Relaxed structures: Hf2Zr3N5

Films of Hf2Zr3N5 with (010) faces were cut to different thicknesses. Each has the bulk's composition, and bare surfaces. The in-plane lattice was held at the bulk's, and all atoms relaxed.

The (010) surface of Hf2Zr3N5 (Immm), 4.5 Å film, relaxed in PBEsol (VASP):
20
Lattice="16.0279 0 0 0 3.2004 0 0 0 15.2646" pbc="T T F"
N 8.014 1.6 6.384
Zr 6.435 0 6.543
Zr 9.592 0 6.543
N 1.645 1.6 6.48
N 4.757 1.6 6.532
N 11.271 1.6 6.532
N 14.383 1.6 6.48
Zr 0 0 6.618
Hf 3.177 0 6.59
Hf 12.851 0 6.59
Zr 8.014 1.6 8.647
N 3.257 0 8.733
N 12.771 0 8.733
Zr 1.579 1.6 8.722
Hf 4.837 1.6 8.675
Hf 11.191 1.6 8.675
Zr 14.449 1.6 8.722
N 6.369 0 8.784
N 9.659 0 8.784
N 0 0 8.88

The (010) surface of Hf2Zr3N5 (Immm), 6.8 Å film, relaxed in PBEsol (VASP):
30
Lattice="16.0279 0 0 0 3.2004 0 0 0 17.5291" pbc="T T F"
N 1.648 1.6 6.401
N 4.758 1.6 6.449
N 8.014 1.6 6.392
N 11.269 1.6 6.449
N 14.38 1.6 6.401
Zr 0 0 6.622
Hf 3.197 0 6.644
Zr 6.409 0 6.619
Zr 9.619 0 6.619
Hf 12.831 0 6.644
N 0 0 8.765
N 3.246 0 8.765
N 6.38 0 8.765
N 9.648 0 8.765
N 12.782 0 8.765
Zr 1.597 1.6 8.765
Hf 4.823 1.6 8.765
Zr 8.014 1.6 8.765
Hf 11.204 1.6 8.765
Zr 14.431 1.6 8.765
Zr 0 0 10.907
Hf 3.197 0 10.885
Zr 6.409 0 10.91
Zr 9.619 0 10.91
Hf 12.831 0 10.885
N 1.648 1.6 11.128
N 4.758 1.6 11.08
N 8.014 1.6 11.137
N 11.269 1.6 11.08
N 14.38 1.6 11.128

The (010) surface of Hf2Zr3N5 (Immm), 9.1 Å film, relaxed in PBEsol (VASP):
40
Lattice="16.0279 0 0 0 3.2004 0 0 0 19.7937" pbc="T T F"
N 1.649 1.6 6.444
N 8.014 1.6 6.39
N 14.379 1.6 6.444
N 4.755 1.6 6.498
N 11.273 1.6 6.498
Zr 0 0 6.607
Hf 3.194 0 6.633
Zr 6.423 0 6.578
Zr 9.605 0 6.578
Hf 12.834 0 6.633
N 3.248 0 8.74
N 6.371 0 8.724
N 9.657 0 8.724
N 12.78 0 8.74
Zr 8.014 1.6 8.745
N 0 0 8.763
Zr 1.592 1.6 8.789
Hf 4.823 1.6 8.791
Hf 11.205 1.6 8.791
Zr 14.436 1.6 8.789
Zr 0 0 11.049
Hf 3.191 0 11.003
Zr 6.422 0 11.005
Zr 9.606 0 11.005
Hf 12.837 0 11.003
N 8.014 1.6 11.03
N 1.643 1.6 11.069
N 4.766 1.6 11.053
N 11.262 1.6 11.053
N 14.385 1.6 11.069
Zr 1.591 1.6 13.216
Hf 4.82 1.6 13.161
Zr 8.014 1.6 13.187
Hf 11.208 1.6 13.161
Zr 14.437 1.6 13.216
N 3.259 0 13.296
N 12.769 0 13.296
N 0 0 13.404
N 6.365 0 13.35
N 9.663 0 13.35
